Triclinic C10H12N2O8Te2 from first principles

C10H12N2O8Te2 was modelled from C10H12N2O8S2 (P-1) by replacing S by Te.

We optimised the atoms and lattice with plane-wave HSE06+D3 in VASP, keeping the symmetry. For comparison we relaxed it with r2SCAN+D3(BJ) (our DFT code).

Computing times, on virtual CPUs of a shared AMD EPYC server
Method | k-points | One run
HSE06+D3 (VASP) | 2×2×2 | not given
r2SCAN+D3(BJ) (our DFT code) | 3×3×3 | 70 s on 1 CPU
MGGAC (VASP) | 3×3×3 | not given
MS2 (GPAW) | 3×3×3 | not given
r2SCAN0 (VASP) | 2×2×2 | not given
One run is the wall time to compute the 34-atom cell from scratch, at fixed geometry with those k-points, plus any analysis of its bands, orbitals and charges, which differs between methods. Semilocal runs correct the energies, forces and stresses of HSE06+D3 (VASP) for a coarse k-mesh, and a single run's time leaves them out.

An atom moved by 1.4 Å as the cell relaxed, so its bonds may not be those that it was built with. The cell's proportions changed by 62% as it relaxed. Spin-orbit coupling is left out of the properties listed below, though the crystal holds Te. The formation energy's elemental references include diamond-cubic C. HSE06+D3 (VASP): In tests on layered crystals, this functional mostly had a layer's own lattice within 1%, but put the layers 2 to 3% too far apart. The HSE06+D3 k-mesh is coarse, which can put its gap about 0.1 eV off.

The crystal is triclinic, P-1 (No. 2), with a = 6.525 Å, b = 7.214 Å, c = 8.587 Å, α = 112.6°, β = 91.2°, γ = 94.0°. Its sites are H 2i (0.012, 0.159, 0.231), 2i (0.310, 0.137, 0.408), 2i (0.277, 0.252, 0.722), 2i (0.056, 0.634, 0.157), 2i (0.339, 0.614, 0.353), 2i (0.715, 0.294, 0.362); C 2i (0.007, 0.202, 0.367), 2i (0.170, 0.192, 0.467), 2i (0.150, 0.254, 0.640), 2i (0.035, 0.679, 0.291), 2i (0.192, 0.670, 0.396); N 2i (0.167, 0.727, 0.562); O 2i (0.458, 0.595, 0.047), 2i (0.551, 0.364, 0.265), 2i (0.169, 0.217, 0.015), 2i (0.411, 0.965, 0.112); Te 2i (0.437, 0.216, 0.057).

At 0 K, rVV10 in our DFT code finds almost no stiffness against one strain.

Property | Method and value
Band gap (eV) | HSE06+D3 gives 4.26, r2SCAN+D3(BJ) gives 2.89
Formation energy (eV/atom) | r2SCAN+D3(BJ) gives −0.285
Volume per atom (Å³) | HSE06+D3 gives 10.94, r2SCAN+D3(BJ) gives 10.75

In HSE06+D3 the valence edge is mainly O p. r2SCAN0 typically makes a semiconductor's gap 0.7 eV too wide. The hybrid r2SCAN0 in the program VASP disagrees on the band gap, giving 5.38 eV. The machine-learned potential SevenNet-l3i5+D3(BJ) has no result, as it relaxes the parent to another structure.